Computed properties of InHf4N4 (I4/m)

This crystal was modelled from ScHf4N4 (I4/m) by replacing Sc by In.

Method
We optimised the atoms and lattice with plane-wave r2SCAN in our DFT code, keeping the symmetry. For comparison we relaxed it with the hybrid HSE06 (our DFT code) and the machine-learned potential PET-OMat-S.

Computing times, on virtual CPUs of a shared Intel Xeon server
Method | k-points | One run
r2SCAN (our DFT code) | 8×8×8 | 4 min on 2 CPUs
TPSS (VASP) | 8×8×8 | not given
HSE06 (our DFT code) | 8×8×8 | 8.2 min on 12 CPUs
HISS (our DFT code) | 8×8×8 | 2.5 min on 12 CPUs
PET-OMat-S | n/a | under 1 s on 1 CPU
One run is the wall time to compute the 9-atom cell from scratch, at fixed geometry with those k-points, plus any analysis of its bands, orbitals and charges, which differs between methods.

A machine-learned potential finds that this structure, once disturbed, distorts and gains at least 9 meV per atom. HSE06 tends to make a metal's bands too wide and its moments too large, so a GGA is often nearer to measurement. The density of states is a broadened average over interpolated bands, and can be 20% or more from the value at the Fermi level itself.

Structure
The crystal is tetragonal (I4/m). Its primitive cell in fractional coordinates:
a, b, c = 5.818, 5.818, 5.818 Å; α, β, γ = 98.32°, 98.32°, 135.29°
N 0.1377 0.6433 0.781
N 0.8623 0.3567 0.219
N 0.3567 0.1377 0.4944
N 0.6433 0.8623 0.5056
In 0 0 0
Hf 0.1623 0.3611 0.5234
Hf 0.8377 0.6389 0.4766
Hf 0.6389 0.1623 0.8012
Hf 0.3611 0.8377 0.1988

Properties
Property | Method and value
Formation energy (eV/atom) | r2SCAN gives −1.369, HSE06 gives −1.243, PET-OMat-S gives −1.285
Volume per atom (Å³) | r2SCAN gives 14.23, HSE06 gives 14.21, PET-OMat-S gives 14.31
Density of states at E_F (states/eV per atom) | r2SCAN gives 0.34, HSE06 gives 0.30
Highest phonon at Γ (cm⁻¹) | r2SCAN gives 534, PET-OMat-S gives 535

It has no band gap in r2SCAN. It has none in HSE06 or HISS either.

Stability
At 0 K, r2SCAN finds no imaginary vibration at the zone centre, though PBEsol in our DFT code finds almost no stiffness against one strain.